Relaxed structures: Y

Films of Y with (10-10) faces were cut to different thicknesses. Each has the bulk's composition, and bare surfaces. The in-plane lattice was held at the bulk's, and all atoms relaxed.

The (10-10) surface of Y (P63/mmc), 6.2 Å film, relaxed in PBEsol (VASP):
4
Lattice="3.5939 0 0 0 5.5888 0 0 0 17.1546" pbc="T T F"
Y 1.797 4.192 6.579
Y 0 1.397 7.7
Y 0 4.192 9.454
Y 1.797 1.397 10.576

The (10-10) surface of Y (P63/mmc), 9.3 Å film, relaxed in PBEsol (VASP):
6
Lattice="3.5939 0 0 0 5.5888 0 0 0 20.2706" pbc="T T F"
Y 1.797 4.192 6.589
Y 0 1.397 7.671
Y 0 4.192 9.57
Y 1.797 1.397 10.701
Y 1.797 4.192 12.6
Y 0 1.397 13.682

The (10-10) surface of Y (P63/mmc), 12.5 Å film, relaxed in PBEsol (VASP):
8
Lattice="3.5939 0 0 0 5.5888 0 0 0 23.3866" pbc="T T F"
Y 1.797 4.192 6.579
Y 0 1.397 7.665
Y 0 4.192 9.556
Y 1.797 1.397 10.637
Y 1.797 4.192 12.75
Y 0 1.397 13.831
Y 0 4.192 15.722
Y 1.797 1.397 16.808

The (10-10) surface of Y (P63/mmc), 15.6 Å film, relaxed in PBEsol (VASP):
10
Lattice="3.5939 0 0 0 5.5888 0 0 0 26.5026" pbc="T T F"
Y 1.797 4.192 6.585
Y 0 1.397 7.671
Y 0 4.192 9.565
Y 1.797 1.397 10.657
Y 1.797 4.192 12.73
Y 0 1.397 13.773
Y 0 4.192 15.846
Y 1.797 1.397 16.937
Y 1.797 4.192 18.832
Y 0 1.397 19.918
